Relaxed structures: VMo2CrN4

In VMo2CrN4, one V atom in 4 was replaced by Ti or Ta. All runs used one cell of 32 atoms, in which the atoms and the lattice relaxed.

Ti substituting for V in VMo2CrN4 (P3m1), 1 in 4, spin-polarized, relaxed in PBEsol:
{"group": "P3m1", "cell": {"a": 5.566, "c": 10.819}, "sites": [["Cr", "1a", 0, 0, 0.0051], ["Cr", "3d", 0.0175, 0.5087, 0.0052], ["Mo", "1a", 0, 0, 0.4943], ["Mo", "1a", 0, 0, 0.759], ["Mo", "3d", 0.0013, 0.5006, 0.4935], ["Mo", "3d", 0.5003, 0.0006, 0.7586], ["N", "1b", "1/3", "2/3", 0.1251], ["N", "1b", "1/3", "2/3", 0.3604], ["N", "1c", "2/3", "1/3", 0.6319], ["N", "1c", "2/3", "1/3", 0.8881], ["N", "3d", 0.1667, 0.3334, 0.6323], ["N", "3d", 0.1671, 0.3342, 0.8858], ["N", "3d", 0.3358, 0.1679, 0.3628], ["N", "3d", 0.3363, 0.1682, 0.1189], ["Ti", "1a", 0, 0, 0.2413], ["V", "3d", 0.5006, 0.0012, 0.2411]]}

Ta substituting for V in VMo2CrN4 (P3m1), 1 in 4, spin-polarized, relaxed in PBEsol:
{"group": "P3m1", "cell": {"a": 5.581, "c": 10.862}, "sites": [["Cr", "1a", 0, 0, 0.0012], ["Cr", "3d", 0.018, 0.509, 0.0042], ["Mo", "1a", 0, 0, 0.498], ["Mo", "1a", 0, 0, 0.759], ["Mo", "3d", 0.0039, 0.5019, 0.4945], ["Mo", "3d", 0.5006, 0.0012, 0.7587], ["N", "1b", "1/3", "2/3", 0.1242], ["N", "1b", "1/3", "2/3", 0.3607], ["N", "1c", "2/3", "1/3", 0.6322], ["N", "1c", "2/3", "1/3", 0.8879], ["N", "3d", 0.1668, 0.3336, 0.633], ["N", "3d", 0.1671, 0.3342, 0.8852], ["N", "3d", 0.339, 0.1695, 0.3638], ["N", "3d", 0.3393, 0.1697, 0.1181], ["Ta", "1a", 0, 0, 0.241], ["V", "3d", 0, 0.5, 0.2409]]}
